Computed properties of Hf2Ti5CoSi8 (Pm)

This crystal was built from Hf2Ti5IrSi8 (Pm; itself made from TiSi by substitution) by replacing Ir by Co.

How was it computed?
PBEsol: plane-wave DFT, gave the structure
SevenNet-0: machine-learned potential, relaxed for itself
r2SCAN: meta-GGA DFT, relaxed for itself

Computing times, on virtual CPUs of a shared Intel Xeon (Granite Rapids) server
Method | k-points | One run
PBEsol | 5×8×3 | 2 min on 2 CPUs
r2SCAN | 5×8×3 | 1.7 min on 2 CPUs
SevenNet-0 | n/a | under 1 s on 1 CPU
One run is the wall time to compute the 16-atom cell from scratch, at fixed geometry with those k-points, plus any analysis of its bands, orbitals and charges, which differs between methods.

The density of states is a broadened average over interpolated bands, and can be 20% or more from the value at the Fermi level itself. The properties listed below are for a state with no moment on Co.

Where are the atoms?
The crystal is monoclinic, Pm (No. 6), with a = 6.406 Å, b = 3.666 Å, c = 10.011 Å, β = 92.2°. Its sites are Si 1a (0.522, 0, 0.4239), 1b (0.501, 1/2, 0.0881), 1b (0.922, 1/2, 0.1738), 1a (0.035, 0, 0.3165), 1a (0.561, 0, 0.9323), 1b (0.443, 1/2, 0.5755), 1b (0.958, 1/2, 0.6787), 1a (0.053, 0, 0.8184); Ti 1b (0.309, 1/2, 0.3130), 1a (0.672, 0, 0.6857), 1b (0.337, 1/2, 0.8221), 1b (0.837, 1/2, 0.9258), 1a (0.165, 0, 0.5604); Hf 1b (0.811, 1/2, 0.4330), 1a (0.187, 0, 0.0662); Co 1a (0.687, 0, 0.1864).

What is known of its stability?
At 0 K, SevenNet-0 finds no imaginary vibration in a supercell of 64 atoms.

What does the calculation predict?
Method | Formation energy (eV/atom) | Volume per atom (Å³) | Bulk modulus (GPa) | Density of states within 0.4 eV of E_F (states/eV per atom)
PBEsol | −0.733 | 14.69 | n/a | 0.54
SevenNet-0 | −0.729 | 15.06 | 145 | n/a
r2SCAN | −0.658 | 15.00 | n/a | 0.50

It has no band gap in PBEsol.